Relaxed structures: Sc3AlN4

In Sc3AlN4, a fraction x of the Sc atoms was replaced by In. Every composition used one cell of 8 atoms with 3 of these sites, and the atoms and the lattice relaxed.

Sc3AlN4 (Pmmm), relaxed in PBE (VASP):
{"group": "Pmmm", "cell": {"a": 3.119, "b": 4.468, "c": 6.229}, "sites": [["Al", "1c", 0, 0, 0.5], ["N", "1e", 0, 0.5, 0], ["N", "1g", 0, 0.5, 0.5], ["N", "2s", 0.5, 0, 0.266], ["Sc", "1a", 0, 0, 0], ["Sc", "2t", 0.5, 0.5, 0.2556]]}

In3AlN4 (Pmmm), unstable to distortion according to a learned potential, relaxed in PBE (VASP):
{"group": "Pmmm", "cell": {"a": 3.209, "b": 4.599, "c": 6.497}, "sites": [["Al", "1c", 0, 0, 0.5], ["In", "1a", 0, 0, 0], ["In", "2t", 0.5, 0.5, 0.2581], ["N", "1e", 0, 0.5, 0], ["N", "1g", 0, 0.5, 0.5], ["N", "2s", 0.5, 0, 0.2799]]}
